Relaxed structures from a DFT study of Cu on Sn's site in SnO2 (P42/mnm)

They can include metastable forms and reference structures, such as a clean host or a free molecule. Learned potentials proposed many of the starting structures, and made any amorphous part.

A periodic cell (CuO48Sn23, charge -3), relaxed in r2SCAN:
72
Lattice="9.5187 0 0 0 9.5187 0 0 0 9.6027" pbc="T T T"
Cu 0 0.001 0
O 1.481 6.178 0.007
O 3.343 8.038 0.006
O 3.838 0.914 1.609
O 8.589 0.929 1.627
Sn 2.344 2.34 1.572
Sn 7.18 2.34 1.585
O 0.919 3.837 1.604
O 5.702 3.818 1.606
O 3.826 5.693 1.613
O 8.604 5.681 1.609
Sn 2.357 7.163 1.612
Sn 7.179 7.176 1.572
O 5.684 8.601 1.605
O 0.965 8.557 1.682
O 1.464 1.467 3.221
O 6.192 1.469 3.204
O 3.302 3.298 3.183
O 8.052 3.327 3.204
Sn 0.004 4.756 3.201
Sn 4.764 4.755 3.189
O 1.483 6.17 3.231
O 6.22 6.219 3.183
O 3.351 8.035 3.231
O 8.055 8.055 3.22
Sn 0.009 9.511 3.151
Sn 4.764 9.516 3.201
O 3.831 0.921 4.797
O 8.6 0.919 4.787
Sn 2.39 2.389 4.8
Sn 7.152 2.368 4.789
O 0.924 3.832 4.803
O 5.684 3.837 4.797
O 3.837 5.682 4.802
O 8.597 5.687 4.797
Sn 7.13 7.129 4.799
Sn 2.369 7.151 4.81
O 0.921 8.6 4.813
O 5.689 8.597 4.803
Sn 4.757 0.003 6.399
Sn 9.512 0.008 6.449
O 1.466 1.465 6.379
O 6.17 1.484 6.368
O 3.3 3.299 6.416
O 8.038 3.349 6.368
Sn 4.756 4.763 6.41
Sn 9.517 4.763 6.399
O 1.469 6.192 6.396
O 6.219 6.221 6.416
O 3.33 8.049 6.396
O 8.057 8.052 6.379
O 8.556 0.962 7.917
O 3.836 0.917 7.995
Sn 2.341 2.342 8.028
Sn 7.164 2.356 7.987
O 0.916 3.838 7.991
O 5.695 3.826 7.987
O 3.818 5.7 7.993
O 8.601 5.683 7.995
Sn 2.341 7.179 8.015
Sn 7.176 7.179 8.028
O 0.932 8.59 7.971
O 5.683 8.605 7.991
Sn 4.761 0 9.601
O 1.451 1.452 9.602
O 6.177 1.482 9.593
O 3.318 3.316 9.601
O 8.04 3.341 9.593
Sn 0.001 4.76 9.601
Sn 4.76 4.759 9.601
O 6.203 6.203 9.601
O 8.068 8.068 9.601

A periodic cell (CuO48Sn23, charge -1, atomic moments summing to 1.9 μB), relaxed in r2SCAN:
72
Lattice="9.5187 0 0 0 9.5187 0 0 0 9.6027" pbc="T T T"
Cu 0.002 0.001 0
O 6.186 1.476 0
O 8.046 3.331 0
O 3.834 0.917 1.602
O 8.608 0.905 1.562
Sn 2.344 2.344 1.582
Sn 7.17 2.351 1.589
O 0.92 3.837 1.602
O 5.694 3.827 1.598
O 3.826 5.692 1.598
O 8.6 5.682 1.603
Sn 2.351 7.168 1.586
Sn 7.176 7.176 1.581
O 0.91 8.616 1.558
O 5.686 8.602 1.602
Sn -0.001 0.001 3.159
Sn 4.761 0 3.197
O 1.458 1.461 3.215
O 6.22 1.453 3.2
O 3.3 3.298 3.182
O 8.068 3.298 3.201
Sn 0.001 4.759 3.197
Sn 4.761 4.759 3.188
O 1.451 6.222 3.198
O 6.221 6.221 3.182
O 3.3 8.066 3.198
O 8.062 8.059 3.215
O 3.847 0.93 4.8
O 8.602 0.916 4.802
Sn 2.391 2.39 4.8
Sn 7.15 2.37 4.801
O 0.932 3.847 4.8
O 5.685 3.835 4.8
O 3.835 5.683 4.799
O 8.588 5.672 4.8
Sn 2.371 7.149 4.799
Sn 7.13 7.129 4.8
O 0.918 8.602 4.799
O 5.675 8.588 4.8
Sn 0.002 -0.001 6.441
Sn 4.761 0 6.402
O 1.459 1.459 6.385
O 6.221 1.452 6.401
O 3.299 3.298 6.418
O 8.069 3.297 6.402
Sn 0.001 4.76 6.402
Sn 4.76 4.759 6.411
O 1.453 6.221 6.4
O 6.221 6.221 6.417
O 3.302 8.065 6.399
O 8.062 8.058 6.386
O 3.835 0.917 7.997
O 8.612 0.904 8.041
Sn 2.344 2.343 8.018
Sn 7.17 2.35 8.014
O 0.92 3.836 7.997
O 5.694 3.826 8.001
O 3.826 5.692 8.001
O 8.6 5.682 7.997
Sn 2.352 7.169 8.011
Sn 7.176 7.175 8.018
O 0.913 8.613 8.036
O 5.686 8.601 7.997
Sn 4.76 0 9.601
O 1.424 1.43 9.602
O 3.297 3.294 9.601
Sn 0.001 4.76 9.601
Sn 4.76 4.759 9.601
O 1.475 6.188 9.6
O 6.223 6.225 9.601
O 3.334 8.043 9.601
O 8.098 8.086 9.6

A periodic cell (CuO48Sn23, charge +1), relaxed in r2SCAN:
72
Lattice="9.5187 0 0 0 9.5187 0 0 0 9.6027" pbc="T T T"
O 8.636 0.883 1.492
O 0.885 8.647 1.488
O 3.834 0.926 1.591
Sn 2.355 2.355 1.6
Sn 7.151 2.38 1.571
O 0.927 3.835 1.591
O 5.689 3.84 1.585
O 3.841 5.689 1.584
O 8.602 5.693 1.592
Sn 2.378 7.153 1.571
Sn 7.17 7.171 1.601
O 5.694 8.602 1.591
Sn 0.005 0.005 3.173
Sn 4.766 0.007 3.189
O 6.262 1.433 3.176
O 1.45 1.454 3.204
O 3.306 3.305 3.18
O 8.1 3.267 3.176
Sn 0.007 4.765 3.19
Sn 4.764 4.765 3.191
O 6.223 6.222 3.183
O 1.433 6.259 3.173
O 3.27 8.1 3.173
O 8.075 8.077 3.202
O 3.864 0.949 4.793
O 8.604 0.922 4.794
Sn 2.398 2.398 4.792
Sn 7.157 2.375 4.795
O 5.698 3.832 4.793
O 0.949 3.864 4.794
O 3.831 5.696 4.793
O 8.581 5.664 4.793
Sn 7.132 7.132 4.792
Sn 2.375 7.156 4.789
O 0.923 8.603 4.79
O 5.665 8.581 4.793
Sn 0.006 0.005 6.409
Sn 4.765 0.006 6.396
O 6.258 1.435 6.413
O 1.454 1.451 6.382
O 3.305 3.305 6.405
O 8.099 3.269 6.413
Sn 0.007 4.766 6.396
Sn 4.765 4.763 6.396
O 6.222 6.223 6.403
O 1.435 6.261 6.41
O 3.269 8.098 6.409
O 8.077 8.074 6.381
O 3.833 0.924 7.995
Sn 2.355 2.355 7.986
Sn 7.153 2.378 8.018
O 0.926 3.833 7.994
O 5.689 3.84 8.002
O 3.84 5.689 8.001
O 8.603 5.694 7.994
Sn 2.381 7.151 8.017
Sn 7.172 7.172 7.984
O 5.696 8.604 7.994
O 8.641 0.88 8.095
O 0.884 8.635 8.089
Cu 0.003 0.003 9.592
Sn 4.766 0.007 9.594
O 1.389 1.393 9.594
O 6.203 1.472 9.595
O 3.27 3.268 9.594
O 8.062 3.325 9.595
Sn 0.007 4.766 9.594
Sn 4.763 4.763 9.594
O 1.472 6.204 9.595
O 6.258 6.258 9.593
O 3.326 8.061 9.595
O 8.136 8.131 9.595

A periodic cell (CuO48Sn23, charge -2, atomic moments summing to 1 μB), relaxed in r2SCAN:
72
Lattice="9.5187 0 0 0 9.5187 0 0 0 9.6027" pbc="T T T"
O 6.19 1.478 0.003
O 8.051 3.336 0.004
O 3.846 0.927 1.602
Sn 2.357 2.359 1.575
Sn 7.166 2.362 1.609
O 0.926 3.847 1.607
O 5.696 3.83 1.608
O 3.82 5.704 1.602
O 8.598 5.679 1.603
Sn 2.342 7.187 1.581
Sn 7.166 7.167 1.574
O 0.909 8.618 1.567
O 5.681 8.601 1.606
O 8.565 0.958 1.658
Sn 9.512 0.014 3.149
Sn 4.762 0.008 3.197
O 1.472 1.466 3.211
O 6.189 1.48 3.227
O 3.306 3.305 3.187
O 8.049 3.339 3.226
Sn 0.002 4.768 3.197
Sn 4.76 4.767 3.188
O 1.457 6.216 3.193
O 6.22 6.221 3.188
O 3.314 8.07 3.192
O 8.061 8.052 3.21
O 3.841 0.926 4.803
O 8.605 0.919 4.812
Sn 2.392 2.389 4.798
Sn 7.159 2.371 4.814
O 0.93 3.84 4.793
O 5.689 3.838 4.8
O 3.839 5.685 4.795
O 8.599 5.684 4.803
Sn 7.14 7.137 4.798
Sn 2.373 7.157 4.781
O 0.922 8.604 4.784
O 5.688 8.597 4.793
Sn 4.77 -0.001 6.399
O 1.466 1.471 6.385
O 6.216 1.456 6.403
O 3.309 3.303 6.409
O 8.073 3.311 6.403
Sn 0.011 4.759 6.399
Sn 4.769 4.758 6.407
O 1.481 6.188 6.368
O 6.222 6.219 6.409
O 3.342 8.047 6.368
O 8.056 8.058 6.387
Sn 0.015 9.511 6.446
O 0.962 8.565 7.938
O 3.848 0.922 7.99
O 8.619 0.905 8.029
Sn 7.189 2.34 8.015
Sn 2.361 2.356 8.021
O 0.931 3.845 7.994
O 5.707 3.819 7.994
O 3.831 5.694 7.987
O 8.602 5.677 7.99
Sn 2.364 7.165 7.986
Sn 7.169 7.163 8.023
O 5.682 8.596 7.994
Cu 0.003 0.002 9.599
Sn 4.766 0.003 9.6
O 1.483 1.483 9.599
O 3.329 3.326 9.599
Sn 0.006 4.763 9.6
Sn 4.763 4.762 9.599
O 1.478 6.191 9.592
O 6.197 6.197 9.6
O 3.339 8.048 9.592
O 8.044 8.04 9.6

A periodic cell (CuO48Sn23, atomic moments summing to 0.9 μB), relaxed in r2SCAN:
72
Lattice="9.5187 0 0 0 9.5187 0 0 0 9.6027" pbc="T T T"
O 6.19 1.473 0.007
O 8.047 3.329 0.007
O 0.866 8.655 1.481
O 3.832 0.921 1.597
O 8.604 0.913 1.56
Sn 2.341 2.344 1.593
Sn 7.158 2.362 1.598
O 0.917 3.833 1.602
O 5.689 3.832 1.594
O 3.83 5.689 1.592
O 8.598 5.687 1.598
Sn 2.357 7.163 1.562
Sn 7.176 7.179 1.593
O 5.688 8.604 1.602
Sn 4.758 0.006 3.196
Sn 9.502 0.018 3.168
O 1.459 1.449 3.215
O 6.228 1.448 3.207
O 3.301 3.297 3.182
O 8.072 3.29 3.207
Sn 4.762 4.758 3.19
Sn 9.514 4.762 3.196
O 6.222 6.22 3.182
O 1.427 6.255 3.172
O 3.266 8.091 3.172
O 8.072 8.059 3.216
O 3.858 0.939 4.805
O 8.602 0.917 4.816
Sn 2.394 2.393 4.8
Sn 7.149 2.37 4.813
O 5.688 3.833 4.807
O 0.941 3.858 4.795
O 3.833 5.686 4.793
O 8.579 5.661 4.805
Sn 2.371 7.149 4.786
Sn 7.126 7.125 4.8
O 0.919 8.602 4.783
O 5.663 8.579 4.795
O 6.255 1.427 6.428
O 1.449 1.46 6.384
O 3.299 3.299 6.418
O 8.093 3.264 6.428
Sn 0.007 4.757 6.404
Sn 4.759 4.761 6.409
O 1.448 6.229 6.393
O 6.22 6.222 6.418
O 3.292 8.07 6.392
O 8.062 8.07 6.384
Sn 0.019 9.501 6.431
Sn 4.763 9.512 6.404
O 3.833 0.915 7.997
Sn 2.344 2.34 8.008
Sn 7.164 2.355 8.037
O 0.923 3.832 8.002
O 5.691 3.829 8.007
O 3.832 5.687 8.005
O 8.603 5.686 7.997
Sn 2.363 7.157 8.002
Sn 7.18 7.175 8.007
O 0.916 8.606 8.04
O 5.689 8.598 8.002
O 8.655 0.864 8.118
Cu 0.001 0 9.601
Sn 4.76 0 9.601
O 1.398 1.399 9.601
O 3.276 3.275 9.601
Sn 0.001 4.759 9.601
Sn 4.761 4.759 9.601
O 1.473 6.19 9.593
O 6.244 6.244 9.601
O 3.331 8.046 9.593
O 8.123 8.12 9.601

A periodic cell (CuO96Sn47, charge -1, atomic moments summing to 1.9 μB), relaxed in r2SCAN:
144
Lattice="-9.5187 -9.5187 0 9.5187 -9.5187 0 0 -9.5187 9.6027" pbc="T T T"
O 1.425 -17.609 0
O -1.477 -15.7 0
Sn -0.004 -14.279 0
O -3.3 -12.819 0
O 1.45 -12.818 0
O -6.18 -10.997 0
O -1.452 -10.971 0
O 3.299 -10.969 0
Cu -9.518 -9.518 0.001
Sn -4.76 -9.523 0
Sn 0 -9.519 0
Sn 4.76 -9.515 0
O -3.299 -8.068 0
O 1.452 -8.066 0
O 6.18 -8.041 0
O -6.22 -6.22 0
O -1.45 -6.22 0
O 3.3 -6.219 0
Sn -4.759 -4.759 0
Sn 0.004 -4.758 0
Sn 4.759 -4.759 0
O -3.299 -3.299 0
O 1.477 -3.337 0
O -1.424 -1.428 0
O -0.917 -18.124 1.555
Sn -2.356 -16.682 1.588
Sn 2.347 -16.69 1.581
O -3.829 -15.208 1.602
O 0.923 -15.194 1.601
O 3.832 -13.351 1.599
O -5.69 -13.348 1.602
O -0.92 -13.342 1.603
Sn -7.164 -11.873 1.588
Sn -2.377 -11.895 1.604
Sn 2.377 -11.896 1.603
Sn 7.171 -11.866 1.581
O -8.603 -10.431 1.553
O -3.823 -10.438 1.603
O 0.922 -10.441 1.609
O 5.676 -10.441 1.601
O -5.676 -8.597 1.601
O -0.922 -8.597 1.61
O 3.823 -8.6 1.603
Sn -2.377 -7.142 1.603
Sn 2.376 -7.142 1.604
O -3.832 -5.686 1.599
O 0.92 -5.695 1.603
O -0.923 -3.844 1.602
Sn -0.001 -19.037 3.132
O -1.456 -20.495 3.206
O -3.306 -17.584 3.198
O 1.456 -17.58 3.206
O -6.215 -15.734 3.203
O -1.453 -15.732 3.198
O 3.301 -15.737 3.184
Sn -4.76 -14.277 3.194
Sn -0.001 -14.277 3.201
Sn 4.76 -14.278 3.2
O -8.066 -12.823 3.198
O -3.304 -12.822 3.203
O 1.453 -12.819 3.204
O 6.218 -12.82 3.183
O -6.214 -10.972 3.198
O -1.455 -10.974 3.21
O 3.301 -10.972 3.204
Sn -4.759 -9.52 3.201
Sn 0 -9.519 3.226
Sn 4.759 -9.518 3.201
O -3.301 -8.066 3.204
O 1.455 -8.063 3.21
O -1.452 -6.218 3.204
Sn 0.001 -4.76 3.201
Sn 2.374 -21.412 4.794
O 0.921 -19.958 4.775
O -5.68 -18.109 4.802
O -0.922 -18.116 4.775
O 3.839 -18.11 4.801
Sn -7.134 -16.653 4.811
Sn -2.375 -16.662 4.794
Sn 2.384 -16.653 4.792
O -8.59 -15.198 4.802
O -3.834 -15.204 4.801
O 0.928 -15.198 4.801
O 5.686 -15.204 4.802
O -5.686 -13.352 4.801
O -0.928 -13.358 4.802
O 3.833 -13.352 4.802
O 8.59 -13.358 4.801
Sn -2.384 -11.903 4.811
Sn 2.375 -11.894 4.809
Sn 7.135 -11.903 4.792
O -3.839 -10.447 4.802
O 0.922 -10.44 4.828
O 5.68 -10.447 4.8
O -0.921 -8.598 4.828
Sn -2.374 -7.144 4.809
Sn -0.001 -23.796 6.402
O 1.452 -22.338 6.398
O -1.455 -20.493 6.393
O 3.301 -20.49 6.398
Sn -4.759 -19.038 6.402
Sn 0 -19.037 6.377
Sn 4.759 -19.037 6.402
O -3.301 -17.584 6.399
O 1.455 -17.582 6.393
O 6.213 -17.584 6.405
O -6.217 -15.736 6.419
O -1.453 -15.737 6.398
O 3.304 -15.734 6.4
O 8.066 -15.733 6.405
Sn -4.76 -14.278 6.403
Sn 0.001 -14.279 6.402
Sn 4.76 -14.279 6.409
O -3.301 -12.819 6.419
O 1.453 -12.824 6.405
O 6.215 -12.822 6.4
O -1.456 -10.976 6.397
O 3.306 -10.973 6.404
O 1.456 -8.061 6.397
Sn 0 -9.519 6.471
O 0.923 -24.713 8.001
O -0.919 -22.861 8
O 3.832 -22.87 8.004
Sn -2.377 -21.414 7.999
Sn 2.377 -21.414 8
O -3.823 -19.957 8
O 0.922 -19.959 7.993
O 5.676 -19.959 8.002
O -5.676 -18.115 8.002
O -0.922 -18.115 7.994
O 3.823 -18.118 8
O 8.604 -18.124 8.05
Sn -7.171 -16.69 8.022
Sn -2.377 -16.66 8
Sn 2.376 -16.661 7.999
Sn 7.164 -16.683 8.015
O -3.832 -15.205 8.004
O 0.919 -15.214 8
O 5.69 -15.208 8.001
O -0.923 -13.362 8.001
O 3.829 -13.348 8.001
Sn -2.347 -11.866 8.022
Sn 2.356 -11.874 8.015
O 0.918 -10.431 8.048

A periodic cell (CuO96Sn47, charge +1), relaxed in r2SCAN:
144
Lattice="-9.5187 -9.5187 0 9.5187 -9.5187 0 0 -9.5187 9.6027" pbc="T T T"
O 1.384 -17.652 0.002
Sn 0 -14.273 0
O -3.303 -12.822 0
O 1.457 -12.825 0
O -6.197 -10.983 -0.001
O -1.454 -10.973 0
O 3.306 -10.977 0
Sn -4.754 -9.518 0
Sn 0 -9.519 0
Sn 4.754 -9.52 0
O -3.307 -8.061 0
O 1.454 -8.065 0
O 6.196 -8.054 0.001
O -6.253 -6.255 0
O -1.458 -6.213 0
O 3.303 -6.216 0
Sn -4.76 -4.76 0
Sn -0.001 -4.765 0
Sn 4.759 -4.76 0
O -3.266 -3.265 0
O 1.463 -3.322 0.001
Cu -0.002 -0.001 0
O -0.894 -18.158 1.497
O -8.638 -10.407 1.493
Sn -2.375 -16.661 1.578
Sn 2.352 -16.686 1.608
O -3.831 -15.206 1.601
O 0.923 -15.212 1.595
O -0.921 -13.354 1.604
O 3.837 -13.356 1.591
O -5.688 -13.349 1.601
Sn -7.143 -11.893 1.579
Sn -2.378 -11.897 1.601
Sn 2.375 -11.895 1.601
Sn 7.166 -11.871 1.607
O -3.835 -10.439 1.604
O 0.923 -10.442 1.608
O 5.693 -10.441 1.596
O -5.693 -8.596 1.595
O -0.923 -8.596 1.608
O 3.834 -8.599 1.605
Sn -2.376 -7.144 1.601
Sn 2.378 -7.141 1.601
O -3.837 -5.681 1.591
O 0.92 -5.684 1.605
O -0.924 -3.827 1.596
O -1.447 -20.486 3.205
Sn -0.001 -19.037 3.163
O -3.272 -17.609 3.179
O 1.446 -17.591 3.204
O -1.428 -15.767 3.179
O -6.213 -15.732 3.198
O 3.299 -15.739 3.193
Sn -4.76 -14.277 3.195
Sn 0.008 -14.279 3.199
Sn 4.759 -14.279 3.202
O -8.093 -12.788 3.179
O -3.306 -12.824 3.199
O 1.459 -12.824 3.204
O 6.219 -12.818 3.192
O -1.455 -10.974 3.206
O 3.304 -10.979 3.205
O -6.25 -10.945 3.179
Sn -4.761 -9.511 3.199
Sn 0 -9.519 3.217
Sn 4.758 -9.527 3.199
O -3.305 -8.061 3.205
O 1.455 -8.064 3.207
O -1.459 -6.216 3.205
Sn -0.009 -4.76 3.199
Sn 2.374 -21.41 4.794
O 0.92 -19.96 4.775
O -5.676 -18.107 4.797
O -0.925 -18.116 4.775
O 3.843 -18.107 4.806
Sn -7.135 -16.653 4.799
Sn -2.374 -16.661 4.794
Sn 2.383 -16.655 4.804
O -8.588 -15.194 4.797
O -3.832 -15.206 4.796
O 0.931 -15.194 4.806
O 5.688 -15.207 4.807
O -0.931 -13.362 4.797
O 3.831 -13.351 4.807
O 8.588 -13.363 4.806
O -5.689 -13.35 4.796
Sn -2.384 -11.902 4.799
Sn 2.373 -11.895 4.809
Sn 7.134 -11.905 4.804
O -3.844 -10.449 4.796
O 0.924 -10.441 4.829
O 5.675 -10.45 4.806
O -0.921 -8.597 4.829
Sn -2.374 -7.147 4.809
Sn 0.008 -23.797 6.404
O 1.459 -22.341 6.397
O -1.456 -20.493 6.396
O 3.304 -20.496 6.398
Sn -4.759 -19.029 6.404
Sn -0.001 -19.038 6.386
Sn 4.76 -19.046 6.404
O -3.305 -17.578 6.397
O 1.454 -17.582 6.397
O 6.25 -17.612 6.424
O 8.093 -15.769 6.424
O -6.22 -15.739 6.41
O -1.459 -15.733 6.399
O 3.305 -15.733 6.404
Sn -4.76 -14.278 6.4
Sn -0.008 -14.277 6.404
Sn 4.759 -14.279 6.407
O -3.3 -12.818 6.41
O 1.427 -12.79 6.423
O 6.213 -12.825 6.405
O -1.447 -10.966 6.398
O 3.271 -10.947 6.423
Sn 0 -9.52 6.44
O 1.446 -8.072 6.399
O 0.923 -24.73 8.007
O -0.921 -22.873 7.998
O 3.836 -22.876 8.012
Sn -2.378 -21.416 8.002
Sn 2.376 -21.413 8.002
O -3.835 -19.958 7.998
O 0.922 -19.961 7.995
O 5.693 -19.96 8.008
O -5.694 -18.115 8.007
O -0.924 -18.115 7.995
O 3.834 -18.117 7.998
Sn -7.167 -16.686 7.996
Sn -2.376 -16.662 8.002
Sn 2.377 -16.66 8.002
Sn 7.142 -16.663 8.024
O -3.838 -15.201 8.012
O 0.92 -15.202 7.998
O 5.688 -15.207 8.002
O -0.924 -13.345 8.008
O 3.831 -13.35 8.002
Sn -2.353 -11.871 7.995
Sn 2.374 -11.896 8.024
O 8.637 -18.151 8.11
O 0.89 -10.402 8.106
O -1.464 -25.235 9.602
O -1.385 -10.906 9.601

A periodic cell (CuO96Sn47, charge -2, atomic moments summing to 1 μB), relaxed in r2SCAN:
144
Lattice="-9.5187 -9.5187 0 9.5187 -9.5187 0 0 -9.5187 9.6027" pbc="T T T"
O 1.471 -17.563 -0.001
O -1.486 -15.691 0.007
Sn -0.005 -14.284 0.001
O -3.3 -12.818 0
O -1.452 -10.97 0
Sn 0 -9.518 0
Sn 4.765 -9.513 0.001
O -3.296 -8.071 0.002
O 1.451 -8.067 0
O 6.172 -8.032 0.007
O -6.194 -6.193 0
O -1.447 -6.223 0.002
O 3.3 -6.218 0
Sn -4.76 -4.759 0
Sn 4.759 -4.759 0
O -3.326 -3.325 0
O -1.473 -1.474 0
Cu -0.002 0 -0.001
Sn -2.366 -16.671 1.61
Sn 2.353 -16.681 1.575
O -3.839 -15.198 1.606
O 0.924 -15.178 1.609
O -5.697 -13.34 1.598
O -0.921 -13.334 1.601
O 3.831 -13.35 1.607
Sn -7.184 -11.853 1.58
Sn -2.378 -11.893 1.605
Sn 2.38 -11.898 1.6
Sn 7.162 -11.873 1.575
O -8.613 -10.424 1.561
O -3.82 -10.437 1.601
O 0.924 -10.442 1.606
O 5.66 -10.442 1.609
O -5.661 -8.591 1.605
O -0.92 -8.598 1.61
O 3.816 -8.598 1.601
Sn -2.376 -7.143 1.606
Sn 2.375 -7.14 1.605
O -3.826 -5.692 1.605
O 0.919 -5.698 1.601
O -0.928 -3.858 1.605
O -0.967 -18.072 1.65
Sn -0.016 -19.022 3.121
O -1.458 -20.506 3.208
O 1.468 -17.579 3.207
O -3.354 -17.549 3.223
O -6.221 -15.729 3.205
O -1.487 -15.683 3.223
O 3.307 -15.736 3.184
Sn -4.771 -14.266 3.195
Sn -0.008 -14.271 3.203
Sn 4.764 -14.283 3.199
O -8.064 -12.828 3.197
O -3.308 -12.816 3.205
O 1.453 -12.82 3.2
O 6.217 -12.826 3.185
O -6.209 -10.973 3.197
O -1.456 -10.973 3.208
O 3.302 -10.971 3.2
Sn -4.758 -9.521 3.2
Sn 0.004 -9.522 3.227
Sn 4.753 -9.511 3.203
O -3.294 -8.072 3.208
O 1.455 -8.062 3.209
O -1.446 -6.225 3.208
Sn 0.003 -4.761 3.2
Sn 2.366 -21.403 4.788
O 0.914 -19.951 4.774
O -0.93 -18.108 4.79
O 3.841 -18.108 4.8
Sn -7.137 -16.653 4.814
Sn -2.383 -16.654 4.8
Sn 2.383 -16.655 4.787
O -8.59 -15.195 4.802
O -3.844 -15.193 4.803
O 0.923 -15.206 4.794
O 5.694 -15.212 4.801
O 3.844 -13.362 4.799
O 8.59 -13.36 4.8
O -5.694 -13.343 4.801
O -0.924 -13.349 4.808
Sn -2.384 -11.9 4.814
Sn 2.382 -11.901 4.802
Sn 7.136 -11.902 4.788
O -3.841 -10.447 4.802
O 0.929 -10.447 4.812
O 5.688 -10.441 4.794
O -0.915 -8.604 4.827
O 3.83 -8.595 4.808
Sn -2.366 -7.152 4.814
Sn -0.003 -23.795 6.402
O 1.445 -22.33 6.394
O -1.455 -20.493 6.393
O 3.293 -20.483 6.394
Sn -4.753 -19.044 6.399
Sn -0.005 -19.033 6.375
Sn 4.758 -19.034 6.402
O -3.303 -17.584 6.402
O 1.455 -17.582 6.393
O 6.208 -17.582 6.405
O -6.217 -15.73 6.418
O -1.453 -15.735 6.402
O 3.307 -15.739 6.397
O 8.064 -15.727 6.405
Sn -4.765 -14.272 6.403
Sn 0.007 -14.284 6.399
Sn 4.77 -14.289 6.407
O 1.487 -12.872 6.379
O -3.308 -12.82 6.417
O 6.22 -12.826 6.397
O -1.469 -10.977 6.395
O 3.354 -11.006 6.379
O 1.457 -8.049 6.395
Sn 0.015 -9.533 6.481
O 0.927 -24.697 7.997
O -0.92 -22.857 8.001
O 3.826 -22.863 7.997
Sn -2.375 -21.415 7.998
Sn 2.375 -21.412 7.996
O -3.816 -19.957 8.001
O 0.92 -19.957 7.992
O 5.66 -19.964 7.997
O -5.661 -18.113 7.993
O -0.924 -18.113 7.996
O 3.82 -18.118 8.001
O 8.611 -18.131 8.04
Sn -7.163 -16.683 8.027
Sn -2.38 -16.657 8.002
Sn 2.378 -16.662 7.997
Sn 7.184 -16.702 8.022
O -3.832 -15.205 7.995
O 0.92 -15.221 8.001
O 5.697 -15.215 8.004
O -0.925 -13.377 7.993
O 3.838 -13.357 7.996
Sn -2.354 -11.875 8.027
Sn 2.365 -11.883 7.992
O 0.966 -10.483 7.952
O 1.446 -22.332 9.6
O -6.173 -20.523 9.595
O 3.296 -20.484 9.6
Sn -4.766 -19.042 9.601
Sn 0.005 -14.271 9.601
O 1.485 -12.864 9.595
